Relaxed structures: Li2Sn5

Films of Li2Sn5 with (100) faces were cut to different thicknesses. Each has the bulk's composition, and bare surfaces. The in-plane lattice was held at the bulk's, and all atoms relaxed.

Li2Sn5 (P4/mbm), relaxed in PBEsol (GPAW):
{"group": "P4/mbm", "cell": {"a": 10.214, "c": 3.077}, "sites": [["Li", "4h", 0.1734, 0.6734, 0.5], ["Sn", "2d", 0, 0.5, 0], ["Sn", "8i", 0.0726, 0.2052, 0]]}

The (100) surface of Li2Sn5 (P4/mbm), 5.1 Å film, relaxed in PBEsol (GPAW):
7
Lattice="10.2145 0 0 0 3.077 0 0 0 17.1962" pbc="T T F"
Sn 2.759 0 7.291
Sn 5.762 0 7.268
Li 8.212 1.539 7.27
Sn 0 0 8.598
Sn 4.453 0 9.929
Sn 7.456 0 9.905
Li 2.003 1.539 9.926

The (100) surface of Li2Sn5 (P4/mbm), 10.2 Å film, relaxed in PBEsol (GPAW):
14
Lattice="10.2145 0 0 0 3.077 0 0 0 22.308" pbc="T T F"
Sn 5.721 0 6.659
Li 8.248 1.539 7.034
Sn 3.153 0 8.058
Sn 0.099 0 8.443
Sn 7.207 0 9.324
Li 1.779 1.539 10.412
Sn 4.437 0 10.835
Sn 9.544 0 11.474
Li 6.886 1.539 11.896
Sn 2.1 0 12.984
Sn 5.206 0 13.865
Sn 8.26 0 14.25
Li 3.141 1.539 15.274
Sn 0.614 0 15.649

The (100) surface of Li2Sn5 (P4/mbm), 15.3 Å film, relaxed in PBEsol (GPAW):
21
Lattice="10.2145 0 0 0 3.077 0 0 0 27.4199" pbc="T T F"
Sn 5.658 0 6.764
Li 8.181 1.539 7.041
Sn 2.995 0 8
Sn 10.181 0 8.47
Sn 7.158 0 9.379
Li 1.676 1.539 10.382
Sn 4.29 0 10.739
Sn 9.499 0 11.508
Li 6.883 1.539 11.92
Sn 2.049 0 13.013
Sn 5.107 0 13.71
Sn 8.165 0 14.407
Li 3.331 1.539 15.499
Sn 0.715 0 15.912
Sn 5.924 0 16.681
Li 8.539 1.539 17.038
Sn 3.057 0 18.041
Sn 0.034 0 18.95
Sn 7.219 0 19.419
Li 2.034 1.539 20.379
Sn 4.556 0 20.656
